Orthorhombic LuV2Fe10 from first principles

The starting structure is Materials Project mp-1222428.

VASP relaxed the atoms and the lattice in PBE, with PBE PAW potentials (V_pv, Fe_pv, Lu_3), a 520 eV cutoff, Gaussian smearing of 0.1 eV and 6×6×6 k-points along the computed cell's own vectors. The spins are collinear and spin–orbit coupling is left out, so no moment has an orbital part. An atom's moment is the part within a sphere round it, so the atoms' moments needn't add up to the cell's. In a test, such moments on V to Ni lay typically 0.2 to 0.4 μB from measured ordered moments.

Computing times, on virtual CPUs of a shared Intel Xeon server
Method | k-points | Work | Runs | Total CPU time
PBE (VASP) | 6×6×6 | 1 cell of 13 atoms, relaxed | 6 | 56 h
A total includes any relaxation, mostly from another method's geometry, and further runs for band edges, spin states, other properties or references, whose cells and meshes can differ.

The PBE formation energy is against the pure elements, each relaxed by the same method, and has no fitted corrections. In a test on known compounds, such values lay typically 0.05 eV per atom from measured enthalpies, and over 0.18 in one case of ten. It doesn't show whether the crystal is stable against other compounds.

The crystal is orthorhombic, Immm (No. 71), with a = 4.670 Å, b = 8.366 Å, c = 8.447 Å. These and the sites are of the conventional cell, and the computed one has 13 atoms.

Element | Site | Position | Spin moment in PBE (μB)
V | 4i | 0, 0, 0.3587 | −0.99
Fe | 8k | 1/4, 1/4, 1/4 | 1.68
Fe | 4h | 1/2, 0.2225, 0 | 2.02
Fe | 4j | 1/2, 0, 0.2260 | 1.96
Fe | 4g | 0, 0.3582, 0 | 2.37
Lu | 2a | 0, 0, 0 | −0.31

Property | Method and value
Net spin moment of the 13-atom cell | PBE gives 16.50 μB
Formation energy | PBE gives −0.087 eV/atom
Volume | PBE gives 12.69 Å³ per atom

In PBE the state given has antiparallel spins that don't cancel, and no gap or one of under 0.1 eV. Its spins started with sizes of 2.5 μB on V and 3 μB on Fe. The crystal was first relaxed from a start with parallel spins, and one other pattern of signs was then tried at that geometry. That ended with much the same moments as the first. An order that wasn't tried may lie lower. The relaxation kept the symmetry of the atoms and their starting spins. Any distortions of under 0.02 Å were then averaged out.